Relaxed structures: SiC

One point defect at a time was put into strained SiC: C vacancy; Si-on-C antisite; Li interstitial. The perfect cell has 54 atoms. Its lattice was held, and the atoms relaxed.

SiC (R3m), under +2% of biaxial strain in the (111) plane, relaxed in PBEsol (GPAW):
{"group": "R3m", "cell": {"a": 3.144, "c": 7.529}, "sites": [["C", "3a", 0, 0, 0.9993], ["Si", "3a", 0, 0, 0.2507]]}

A neutral C vacancy in SiC (R3m), under +2% of biaxial strain in the (111) plane, 54-atom cell, spin-polarized, relaxed in PBEsol (GPAW):
{"group": "R3m", "cell": {"a": 9.432, "c": 22.586}, "sites": [["C", "3a", 0, 0, 0.334], ["C", "3a", 0, 0, 0.6663], ["C", "9b", 0.11, 0.555, 0.112], ["C", "9b", 0.1101, 0.2202, 0.1096], ["C", "9b", 0.1108, 0.2217, 0.7783], ["C", "9b", 0.2205, 0.1102, 0.8913], ["C", "9b", 0.2219, 0.4438, 0.2219], ["C", "9b", 0.2219, 0.111, 0.2221], ["C", "18c", 0.0039, 0.3346, 0.3333], ["Si", "3a", 0, 0, 0.2496], ["Si", "3a", 0, 0, 0.5823], ["Si", "3a", 0, 0, 0.9247], ["Si", "9b", 0.1022, 0.5511, 0.6915], ["Si", "9b", 0.1104, 0.2208, 0.6943], ["Si", "9b", 0.1111, 0.2222, 0.3616], ["Si", "9b", 0.2202, 0.1101, 0.8066], ["Si", "9b", 0.222, 0.111, 0.1379], ["Si", "9b", 0.222, 0.4441, 0.1381], ["Si", "18c", 0.0001, 0.3338, 0.9163]]}

A neutral Si-on-C antisite in SiC (R3m), under +2% of biaxial strain in the (111) plane, 54-atom cell, relaxed in PBEsol (GPAW):
{"group": "R3m", "cell": {"a": 9.432, "c": 22.586}, "sites": [["C", "3a", 0, 0, 0.3328], ["C", "3a", 0, 0, 0.6679], ["C", "9b", 0.1058, 0.5529, 0.7811], ["C", "9b", 0.1098, 0.2196, 0.4439], ["C", "9b", 0.1106, 0.5553, 0.4443], ["C", "9b", 0.2195, 0.4389, 0.5528], ["C", "9b", 0.2201, 0.1101, 0.557], ["C", "9b", 0.222, 0.4441, 0.8893], ["C", "18c", 0.0054, 0.3335, 0.3335], ["Si", "3a", 0, 0, 0.0003], ["Si", "3a", 0, 0, 0.2494], ["Si", "3a", 0, 0, 0.5847], ["Si", "3a", 0, 0, 0.9045], ["Si", "9b", 0.0825, 0.5413, 0.6982], ["Si", "9b", 0.1108, 0.2215, 0.3602], ["Si", "9b", 0.111, 0.5555, 0.3609], ["Si", "9b", 0.2191, 0.1095, 0.4737], ["Si", "9b", 0.2205, 0.4409, 0.4701], ["Si", "9b", 0.2218, 0.4437, 0.8056], ["Si", "18c", 0.0002, 0.3334, 0.2497]]}

A neutral Li interstitial in SiC (R3m), under +2% of biaxial strain in the (111) plane, 54-atom cell, relaxed in PBEsol (GPAW):
{"group": "R3m", "cell": {"a": 9.432, "c": 22.586}, "sites": [["C", "3a", 0, 0, 0.2275], ["C", "3a", 0, 0, 0.5602], ["C", "3a", 0, 0, 0.8942], ["C", "9b", 0.11, 0.22, 0.3387], ["C", "9b", 0.1101, 0.555, 0.3386], ["C", "9b", 0.1109, 0.5555, 0.6718], ["C", "9b", 0.2218, 0.4437, 0.4507], ["C", "9b", 0.222, 0.111, 0.1162], ["C", "9b", 0.2221, 0.4443, 0.1165], ["C", "18c", 0.0019, 0.3341, 0.8939], ["Li", "3a", 0, 0, 0.6445], ["Si", "3a", 0, 0, 0.1436], ["Si", "3a", 0, 0, 0.4765], ["Si", "3a", 0, 0, 0.8105], ["Si", "9b", 0.103, 0.5515, 0.2527], ["Si", "9b", 0.1108, 0.2216, 0.2548], ["Si", "9b", 0.111, 0.2219, 0.9214], ["Si", "9b", 0.2178, 0.4357, 0.3681], ["Si", "9b", 0.2209, 0.1105, 0.0326], ["Si", "9b", 0.222, 0.4441, 0.0327], ["Si", "18c", 0.0002, 0.3324, 0.1436]]}
